Relaxed structures: Mo2SSe2Te

The amount of P in Mo2SSe2Te was varied, by putting it in place of one S atom in cells of 48 and 24 atoms. In each cell the atoms and the lattice relaxed.

Mo2SSe2Te (P-6m2), relaxed in rVV10:
{"group": "P-6m2", "cell": {"a": 3.376, "c": 26.494}, "sites": [["Mo", "1e", "2/3", "1/3", 0], ["Mo", "1f", "2/3", "1/3", 0.5], ["Mo", "2g", 0, 0, 0.2372], ["S", "2g", 0, 0, 0.0577], ["Se", "2g", 0, 0, 0.4366], ["Se", "2i", "2/3", "1/3", 0.1743], ["Te", "2i", "2/3", "1/3", 0.3098]]}

Mo2SSe2Te (P-6m2), relaxed in HSE06+D3(BJ):
{"group": "P-6m2", "cell": {"a": 3.25, "c": 25.182}, "sites": [["Mo", "1e", "2/3", "1/3", 0], ["Mo", "1f", "2/3", "1/3", 0.5], ["Mo", "2g", 0, 0, 0.2391], ["S", "2g", 0, 0, 0.0598], ["Se", "2g", 0, 0, 0.4345], ["Se", "2i", "2/3", "1/3", 0.1742], ["Te", "2i", "2/3", "1/3", 0.314]]}

P substituting for S in Mo2SSe2Te (P-6m2), 12.5% P, relaxed in r2SCAN+D3(BJ):
{"group": "P3m1", "cell": {"a": 6.656, "c": 26.062}, "sites": [["Mo", "1a", 0, 0, 0.2356], ["Mo", "1a", 0, 0, 0.7638], ["Mo", "1b", "1/3", "2/3", 0.0018], ["Mo", "1b", "1/3", "2/3", 0.4996], ["Mo", "3d", 0, 0.5, 0.7638], ["Mo", "3d", 0.3333, 0.1667, 0.4996], ["Mo", "3d", 0.3334, 0.1667, 0.0011], ["Mo", "3d", 0.5002, 0.0004, 0.2352], ["P", "1a", 0, 0, 0.0587], ["S", "1a", 0, 0, 0.9436], ["S", "3d", 0.0037, 0.5018, 0.9437], ["S", "3d", 0.5005, 0.001, 0.0586], ["Se", "1a", 0, 0, 0.4364], ["Se", "1a", 0, 0, 0.5628], ["Se", "1b", "1/3", "2/3", 0.173], ["Se", "1b", "1/3", "2/3", 0.8263], ["Se", "3d", 0, 0.5, 0.4364], ["Se", "3d", 0.3317, 0.1658, 0.1729], ["Se", "3d", 0.3334, 0.1667, 0.8263], ["Se", "3d", 0.5, 0, 0.5628], ["Te", "1b", "1/3", "2/3", 0.3077], ["Te", "1b", "1/3", "2/3", 0.6913], ["Te", "3d", 0.3333, 0.1666, 0.6914], ["Te", "3d", 0.3336, 0.1668, 0.3079]]}

P substituting for S in Mo2SSe2Te (P-6m2), 12.5% P, relaxed in rVV10:
{"group": "P3m1", "cell": {"a": 6.768, "c": 26.318}, "sites": [["Mo", "1a", 0, 0, 0.2356], ["Mo", "1a", 0, 0, 0.764], ["Mo", "1b", "1/3", "2/3", 0.0015], ["Mo", "1b", "1/3", "2/3", 0.4998], ["Mo", "3d", 0, 0.5, 0.764], ["Mo", "3d", 0.3333, 0.1667, 0.4997], ["Mo", "3d", 0.3334, 0.1667, 0.0007], ["Mo", "3d", 0.5002, 0.0004, 0.2352], ["P", "1a", 0, 0, 0.0585], ["S", "1a", 0, 0, 0.943], ["S", "3d", 0.0037, 0.5018, 0.9431], ["S", "3d", 0.5005, 0.001, 0.0585], ["Se", "1a", 0, 0, 0.436], ["Se", "1a", 0, 0, 0.5635], ["Se", "1b", "1/3", "2/3", 0.1725], ["Se", "1b", "1/3", "2/3", 0.8271], ["Se", "3d", 0, 0.5, 0.436], ["Se", "3d", 0.3317, 0.1658, 0.1724], ["Se", "3d", 0.3334, 0.1667, 0.8271], ["Se", "3d", 0.5, 0, 0.5635], ["Te", "1b", "1/3", "2/3", 0.3083], ["Te", "1b", "1/3", "2/3", 0.691], ["Te", "3d", 0.3333, 0.1666, 0.691], ["Te", "3d", 0.3336, 0.1668, 0.3085]]}

P substituting for S in Mo2SSe2Te (P-6m2), 12.5% P, relaxed in HSE06+D3(BJ):
{"group": "P3m1", "cell": {"a": 6.511, "c": 24.954}, "sites": [["Mo", "1a", 0, 0, 0.2368], ["Mo", "1a", 0, 0, 0.7627], ["Mo", "1b", "1/3", "2/3", 0.0017], ["Mo", "1b", "1/3", "2/3", 0.4997], ["Mo", "3d", 0, 0.5, 0.7626], ["Mo", "3d", 0.3333, 0.1667, 0.4996], ["Mo", "3d", 0.3337, 0.1669, 0.0011], ["Mo", "3d", 0.5002, 0.0005, 0.2363], ["P", "1a", 0, 0, 0.0618], ["S", "1a", 0, 0, 0.9412], ["S", "3d", 0.0035, 0.5017, 0.9411], ["S", "3d", 0.5006, 0.0012, 0.061], ["Se", "1a", 0, 0, 0.4337], ["Se", "1a", 0, 0, 0.5657], ["Se", "1b", "1/3", "2/3", 0.1714], ["Se", "1b", "1/3", "2/3", 0.8279], ["Se", "3d", 0.0001, 0.5, 0.4337], ["Se", "3d", 0.3308, 0.1654, 0.1712], ["Se", "3d", 0.3334, 0.1667, 0.828], ["Se", "3d", 0.5, 0, 0.5657], ["Te", "1b", "1/3", "2/3", 0.3118], ["Te", "1b", "1/3", "2/3", 0.6871], ["Te", "3d", 0.3333, 0.1666, 0.6871], ["Te", "3d", 0.3338, 0.1669, 0.3121]]}

P substituting for S in Mo2SSe2Te (P-6m2), 25% P, spin-polarized, relaxed in r2SCAN+D3(BJ):
24
Lattice="3.3347 0 0 -1.6673 2.8879 0 0 0 52.0952" pbc="T T T"
Mo 0 0 0.022
P 0 1.925 1.463
Se 0 0 4.425
Mo 0 1.925 6.055
Te 0 0 7.941
Se 0 1.925 11.288
Mo 0 0 12.934
Se 0 1.925 14.579
Te 0 0 17.929
Mo 0 1.925 19.814
Se 0 0 21.444
S 0 1.925 24.543
Mo 0 0 26.049
S 0 1.925 27.554
Se 0 0 30.652
Mo 0 1.925 32.282
Te 0 0 34.167
Se 0 1.925 37.516
Mo 0 0 39.161
Se 0 1.925 40.806
Te 0 0 44.152
Mo 0 1.925 46.039
Se 0 0 47.663
S 0 1.925 50.618

P substituting for S in Mo2SSe2Te (P-6m2), 25% P, spin-polarized, relaxed in rVV10:
24
Lattice="3.3906 0 0 -1.6953 2.9364 0 0 0 52.5703" pbc="T T T"
Mo 0 0 0.022
P 0 1.958 1.483
Se 0 0 4.474
Mo 0 1.958 6.135
Te 0 0 8.053
Se 0 1.958 11.392
Mo 0 0 13.068
Se 0 1.958 14.744
Te 0 0 18.09
Mo 0 1.958 20.008
Se 0 0 21.668
S 0 1.958 24.751
Mo 0 0 26.277
S 0 1.958 27.802
Se 0 0 30.89
Mo 0 1.958 32.551
Te 0 0 34.469
Se 0 1.958 37.829
Mo 0 0 39.504
Se 0 1.958 41.181
Te 0 0 44.532
Mo 0 1.958 46.452
Se 0 0 48.106
S 0 1.958 51.075
